Relaxed structures: Ca

In pure Ca, a fraction x of the Ca atoms was replaced by Ag. Every composition used one cell of 4 atoms, and the atoms and the lattice relaxed.

Ca3Ag (Pm-3m), unstable to distortion according to a learned potential, relaxed in PBEsol (Quantum ESPRESSO):
{"group": "Pm-3m", "cell": {"a": 4.959}, "sites": [["Ag", "1a", 0, 0, 0], ["Ca", "3c", 0, 0.5, 0.5]]}

CaAg (P4/mmm), relaxed in PBEsol (Quantum ESPRESSO):
{"group": "P4/mmm", "cell": {"a": 3.635, "c": 3.642}, "sites": [["Ag", "1a", 0, 0, 0], ["Ca", "1d", 0.5, 0.5, 0.5]]}

CaAg3 (Pm-3m), relaxed in PBEsol (Quantum ESPRESSO):
{"group": "Pm-3m", "cell": {"a": 4.289}, "sites": [["Ag", "3d", 0, 0, 0.5], ["Ca", "1b", 0.5, 0.5, 0.5]]}
